Relaxed structures: Ba5Rh2Au

One point defect at a time was put into Ba5Rh2Au: Rh vacancy (site 2 of 2); Rh interstitial. The perfect cell has 32 atoms. Its lattice was held, and the atoms relaxed.

A neutral Rh vacancy (site 2 of 2) in Ba5Rh2Au (Fmmm), 32-atom cell, relaxed in r2SCAN:
{"group": "Amm2", "cell": {"a": 11.878, "b": 15.523, "c": 11.886}, "sites": [["Au", "8f", 0.2484, 0.2478, 0.9984], ["Ba", "4c", 0.251, 0, 0.5039], ["Ba", "4c", 0.2625, 0, 0.9927], ["Ba", "4d", 0, 0.1339, 0.5774], ["Ba", "4d", 0, 0.1368, 0.9069], ["Ba", "4e", 0.5, 0.1315, 0.4193], ["Ba", "4e", 0.5, 0.1337, 0.0834], ["Ba", "8f", 0.1719, 0.1316, 0.2546], ["Ba", "8f", 0.3302, 0.1346, 0.7481], ["Rh", "2a", 0, 0, 0.3879], ["Rh", "2b", 0.5, 0, 0.6299], ["Rh", "2b", 0.5, 0, 0.8739], ["Rh", "4c", 0.1231, 0, 0.7575], ["Rh", "4c", 0.3672, 0, 0.2483]]}

A neutral Rh vacancy (site 2 of 2) in Ba5Rh2Au (Fmmm), 32-atom cell, relaxed in PBEsol:
{"group": "Amm2", "cell": {"a": 11.643, "b": 15.098, "c": 11.655}, "sites": [["Au", "8f", 0.2478, 0.2476, 0.9986], ["Ba", "4c", 0.2514, 0, 0.5036], ["Ba", "4c", 0.2622, 0, 0.9935], ["Ba", "4d", 0, 0.1348, 0.5786], ["Ba", "4d", 0, 0.1382, 0.908], ["Ba", "4e", 0.5, 0.1333, 0.419], ["Ba", "4e", 0.5, 0.1357, 0.0834], ["Ba", "8f", 0.1712, 0.133, 0.2547], ["Ba", "8f", 0.3307, 0.136, 0.748], ["Rh", "2a", 0, 0, 0.3846], ["Rh", "2b", 0.5, 0, 0.6282], ["Rh", "2b", 0.5, 0, 0.8745], ["Rh", "4c", 0.1246, 0, 0.757], ["Rh", "4c", 0.3693, 0, 0.2481]]}

A neutral Rh interstitial in Ba5Rh2Au (Fmmm), 32-atom cell, relaxed in r2SCAN:
33
Lattice="-4.2024 4.2024 -7.7615 -4.2024 4.2024 7.7615 8.3993 8.3993 0" pbc="T T T"
Ba 0.141 8.505 -7.66
Ba -1.347 5.751 -5.674
Ba 1.381 11.259 -5.437
Au -4.189 4.336 -3.976
Au -0.023 8.328 -3.87
Rh 2.162 11.989 -2.393
Ba 2.92 9.365 -2.166
Ba -1.322 11.263 -2.157
Ba -1.502 2.846 -2.067
Ba -2.862 6.997 -2.137
Ba 1.255 14.603 -2.052
Ba 1.443 5.554 -2.004
Ba 3.981 12.613 -0.176
Rh -1.098 5.242 -0.058
Ba -0.081 8.427 -0.13
Rh 0.824 11.641 -0.129
Rh 0.986 3.273 -0.017
Rh -5.179 7.593 0.014
Rh -3.137 9.477 0.014
Rh 3.164 7.331 0.135
Rh 5.236 9.425 0.141
Rh -0.941 13.655 0.114
Ba -0.026 0.28 0.256
Ba 1.361 5.673 2.046
Ba -2.82 6.947 1.989
Ba 2.649 9.894 2.002
Ba -1.628 2.905 2.078
Ba -1.398 11.08 2.073
Ba 1.381 14.181 2.061
Au -4.368 4.385 3.813
Au 0.034 8.456 3.908
Ba -1.424 5.817 5.742
Ba 1.559 11.195 5.878

A neutral Rh interstitial in Ba5Rh2Au (Fmmm), 32-atom cell, relaxed in PBEsol:
33
Lattice="-4.1207 4.1207 -7.5491 -4.1207 4.1207 7.5491 8.2332 8.2332 0" pbc="T T T"
Ba 0.102 8.315 -7.469
Ba -1.331 5.622 -5.506
Ba 1.336 11.024 -5.307
Au -4.092 4.266 -3.874
Au -0.02 8.182 -3.76
Rh 2.074 11.728 -2.373
Ba -2.792 6.894 -2.085
Ba 2.893 9.169 -2.114
Ba -1.301 11.058 -2.108
Ba -1.459 2.802 -2.026
Ba 1.393 5.453 -1.977
Ba 1.215 14.3 -2.004
Ba 3.92 12.377 -0.161
Ba -0.045 8.281 -0.108
Rh 0.842 11.375 -0.052
Rh 0.986 3.184 -0.002
Rh -1.085 5.18 -0.05
Rh -5.116 7.409 0.027
Rh -3.063 9.325 -0.008
Rh 3.081 7.158 0.125
Rh 5.146 9.261 0.108
Rh -0.962 13.404 0.112
Ba -0.038 0.245 0.224
Ba -1.566 2.854 2.041
Ba 1.327 5.551 2.025
Ba -2.763 6.848 1.957
Ba 2.621 9.706 1.978
Ba -1.375 10.888 2.043
Ba 1.351 13.891 2.03
Au -4.265 4.311 3.709
Au 0.02 8.29 3.803
Ba -1.405 5.671 5.556
Ba 1.511 10.967 5.678
